Relaxed structures: K2Ca2SbBi

In K2Ca2SbBi, every Ca atom was replaced by Mg or Ba. Each began in the structure of K2Ca2SbBi, and the atoms and the lattice relaxed within its symmetry.

K2Ca2SbBi (P4mm), relaxed in HSE06 (VASP):
{"group": "P4mm", "cell": {"a": 5.368, "c": 8.381}, "sites": [["Bi", "1a", 0, 0, 0.4277], ["Ca", "2c", 0, 0.5, 0.6396], ["K", "1a", 0, 0, 0.0014], ["K", "1b", 0.5, 0.5, 0.2676], ["Sb", "1b", 0.5, 0.5, 0.8407]]}

K2Ca2SbBi (P4mm), relaxed in PBEsol (GPAW):
{"group": "P4mm", "cell": {"a": 5.299, "c": 8.27}, "sites": [["Bi", "1a", 0, 0, 0.4262], ["Ca", "2c", 0, 0.5, 0.6398], ["K", "1a", 0, 0, 0.9999], ["K", "1b", 0.5, 0.5, 0.2688], ["Sb", "1b", 0.5, 0.5, 0.8421]]}

K2Ca2SbBi (P4mm), relaxed in BLYP (Quantum ESPRESSO):
{"group": "P4mm", "cell": {"a": 5.446, "c": 8.514}, "sites": [["Bi", "1a", 0, 0, 0.4302], ["Ca", "2c", 0, 0.5, 0.6398], ["K", "1a", 0, 0, 0.0035], ["K", "1b", 0.5, 0.5, 0.2653], ["Sb", "1b", 0.5, 0.5, 0.838]]}

K2Ca2SbBi (P4mm), relaxed in SCAN+rVV10 (VASP):
{"group": "P4mm", "cell": {"a": 5.327, "c": 8.278}, "sites": [["Bi", "1a", 0, 0, 0.4267], ["Ca", "2c", 0, 0.5, 0.6396], ["K", "1a", 0, 0, 0.0006], ["K", "1b", 0.5, 0.5, 0.2677], ["Sb", "1b", 0.5, 0.5, 0.8424]]}

K2Ca2SbBi (P4mm), relaxed in CAM-B3LYP (VASP):
{"group": "P4mm", "cell": {"a": 5.344, "c": 8.371}, "sites": [["Bi", "1a", 0, 0, 0.4286], ["Ca", "2c", 0, 0.5, 0.6392], ["K", "1a", 0, 0, 0.0045], ["K", "1b", 0.5, 0.5, 0.265], ["Sb", "1b", 0.5, 0.5, 0.8403]]}

K2Ca2SbBi (P4mm), relaxed in LDA (SIESTA):
{"group": "P4mm", "cell": {"a": 5.2, "c": 8.149}, "sites": [["Bi", "1a", 0, 0, 0.4231], ["Ca", "2c", 0, 0.5, 0.6396], ["K", "1a", 0, 0, 0.9991], ["K", "1b", 0.5, 0.5, 0.2698], ["Sb", "1b", 0.5, 0.5, 0.8455]]}

K2Mg2SbBi (P4mm), relaxed in HSE06 (VASP):
{"group": "P4mm", "cell": {"a": 4.856, "c": 8.354}, "sites": [["Bi", "1a", 0, 0, 0.4333], ["K", "1a", 0, 0, 0.9841], ["K", "1b", 0.5, 0.5, 0.2841], ["Mg", "2c", 0, 0.5, 0.6394], ["Sb", "1b", 0.5, 0.5, 0.8363]]}

K2Mg2SbBi (P4mm), relaxed in PBEsol (GPAW):
{"group": "P4mm", "cell": {"a": 4.819, "c": 8.252}, "sites": [["Bi", "1a", 0, 0, 0.4294], ["K", "1a", 0, 0, 0.9839], ["K", "1b", 0.5, 0.5, 0.2842], ["Mg", "2c", 0, 0.5, 0.6397], ["Sb", "1b", 0.5, 0.5, 0.8399]]}

K2Mg2SbBi (P4mm), relaxed in BLYP (Quantum ESPRESSO):
{"group": "P4mm", "cell": {"a": 4.956, "c": 8.525}, "sites": [["Bi", "1a", 0, 0, 0.4346], ["K", "1a", 0, 0, 0.9857], ["K", "1b", 0.5, 0.5, 0.2824], ["Mg", "2c", 0, 0.5, 0.6396], ["Sb", "1b", 0.5, 0.5, 0.8348]]}

K2Mg2SbBi (P4mm), relaxed in LDA (SIESTA):
{"group": "P4mm", "cell": {"a": 4.758, "c": 8.135}, "sites": [["Bi", "1a", 0, 0, 0.4244], ["K", "1a", 0, 0, 0.9842], ["K", "1b", 0.5, 0.5, 0.284], ["Mg", "2c", 0, 0.5, 0.6396], ["Sb", "1b", 0.5, 0.5, 0.8449]]}

K2Ba2SbBi (P4mm), unstable to distortion according to a learned potential, relaxed in PBEsol (GPAW):
{"group": "P4mm", "cell": {"a": 5.794, "c": 8.644}, "sites": [["Ba", "2c", 0, 0.5, 0.6402], ["Bi", "1a", 0, 0, 0.415], ["K", "1a", 0, 0, 0.0176], ["K", "1b", 0.5, 0.5, 0.2498], ["Sb", "1b", 0.5, 0.5, 0.8539]]}

K2Ba2SbBi (P4mm), unstable to distortion according to a learned potential, relaxed in r2SCAN (VASP):
{"group": "P4mm", "cell": {"a": 5.913, "c": 8.675}, "sites": [["Ba", "2c", 0, 0.5, 0.6397], ["Bi", "1a", 0, 0, 0.4191], ["K", "1a", 0, 0, 0.0196], ["K", "1b", 0.5, 0.5, 0.2485], ["Sb", "1b", 0.5, 0.5, 0.8501]]}

K2Ba2SbBi (P4mm), unstable to distortion according to a learned potential, relaxed in BLYP (Quantum ESPRESSO):
{"group": "P4mm", "cell": {"a": 6.104, "c": 8.783}, "sites": [["Ba", "2c", 0, 0.5, 0.6403], ["Bi", "1a", 0, 0, 0.4245], ["K", "1a", 0, 0, 0.0262], ["K", "1b", 0.5, 0.5, 0.2411], ["Sb", "1b", 0.5, 0.5, 0.8443]]}

K2Ba2SbBi (P4mm), unstable to distortion according to a learned potential, relaxed in SCAN+rVV10 (VASP):
{"group": "P4mm", "cell": {"a": 5.831, "c": 8.635}, "sites": [["Ba", "2c", 0, 0.5, 0.6393], ["Bi", "1a", 0, 0, 0.4163], ["K", "1a", 0, 0, 0.0179], ["K", "1b", 0.5, 0.5, 0.2504], ["Sb", "1b", 0.5, 0.5, 0.8536]]}

K2Ba2SbBi (P4mm), unstable to distortion according to a learned potential, relaxed in CAM-B3LYP (VASP):
{"group": "P4mm", "cell": {"a": 6.002, "c": 8.586}, "sites": [["Ba", "2c", 0, 0.5, 0.6395], ["Bi", "1a", 0, 0, 0.4252], ["K", "1a", 0, 0, 0.026], ["K", "1b", 0.5, 0.5, 0.2422], ["Sb", "1b", 0.5, 0.5, 0.8443]]}

K2Ba2SbBi (P4mm), unstable to distortion according to a learned potential, relaxed in LDA (SIESTA):
{"group": "P4mm", "cell": {"a": 5.648, "c": 8.533}, "sites": [["Ba", "2c", 0, 0.5, 0.6398], ["Bi", "1a", 0, 0, 0.4091], ["K", "1a", 0, 0, 0.0148], ["K", "1b", 0.5, 0.5, 0.2531], ["Sb", "1b", 0.5, 0.5, 0.86]]}
